Ag2MnVF7 (Imma)

The starting structure is that of Na2NiVF7 (Imma), with Ni replaced by Mn, and Na replaced by Ag.

Method
VASP relaxed the atoms and the lattice in PBE+U, with PBE PAW potentials (F, V_pv, Mn_pv, Ag), a 520 eV cutoff, Gaussian smearing of 0.05 eV, U = 3.25 eV on V d, U = 3.9 eV on Mn d and 4×4×4 k-points along the computed cell's own vectors. r2SCAN was run once at that geometry, with no U, from the same starting spins. The spins are collinear and spin–orbit coupling is left out, so no moment has an orbital part. An atom's moment is the part within a sphere round it, so the atoms' moments needn't add up to the cell's. In a test, such moments on V to Ni lay typically 0.2 to 0.4 μB from measured ordered moments. In a test, a search of spin orders like the one below ended with antiparallel spins for three in four known antiferromagnets, and with parallel ones for seven in eight ferromagnets.

Computing times, on virtual CPUs of a shared server
Method | k-points | Work | Runs | Total CPU time
PBE+U (VASP) | 4×4×4 | 1 cell of 22 atoms, relaxed | 4 | 9.2 h
r2SCAN (VASP) | 4×4×4 | 1 cell of 22 atoms, fixed geometry | 1 | 4.3 h
A total includes any relaxation, mostly from another method's geometry, and further runs for band edges, spin states, other properties or references, whose cells and meshes can differ.

The PBE+U formation energy is against the pure elements, each relaxed by the same method but with no U on V or Mn. It includes the fitted corrections of Wang et al. (2021) that the Materials Project uses: −0.462 eV for each F, −1.700 eV for each V and −1.668 eV for each Mn. In a test on known compounds, such values lay typically 0.05 eV per atom from measured enthalpies, and over 0.18 in one case of ten. It doesn't show whether the crystal is stable against other compounds.

Structure
The crystal is orthorhombic, Imma (No. 74), with a = 7.656 Å, b = 10.838 Å, c = 7.871 Å. These and the sites are of the conventional cell, and the computed one has 22 atoms.

Element | Site | Position | Spin moment in PBE+U (μB) | Spin moment in r2SCAN (μB)
F | 4e | 0, 1/4, 0.1420 | 0.04 | 0.06
F | 8h | 0, 0.0902, 0.7270 | 0.00 | 0.01
F | 16j | 0.3133, 0.1143, 0.0641 | 0.02 | 0.02
V | 4b | 0, 0, 1/2 | 1.93 | 1.92
Mn | 4c | 1/4, 1/4, 1/4 | 4.67 | 4.60
Ag | 4d | 1/4, 1/4, 3/4 | 0.00 | 0.01
Ag | 4a | 0, 0, 0 | 0.00 | 0.00

Results
Property | Method and value
Net spin moment of the 22-atom cell | PBE+U gives 14.00 μB, r2SCAN gives 14.00 μB
Formation energy | PBE+U gives −2.433 eV/atom
Volume | PBE+U gives 14.84 Å³ per atom

In PBE+U the state given has parallel spins, and a gap at the computed k-points. Its spins started with sizes of 3 μB on V and 5 μB on Mn. The crystal was first relaxed from a start with parallel spins, and two other patterns of signs were then tried at that geometry. The first state is the one given. The nearest other had antiparallel spins that don't cancel, with a net moment of 10.00 μB for this cell, and lay 1 meV per atom of Mn or V above it. So small a difference leaves the true order open. The relaxation kept the symmetry of the atoms and their starting spins. Any distortions of under 0.02 Å were then averaged out.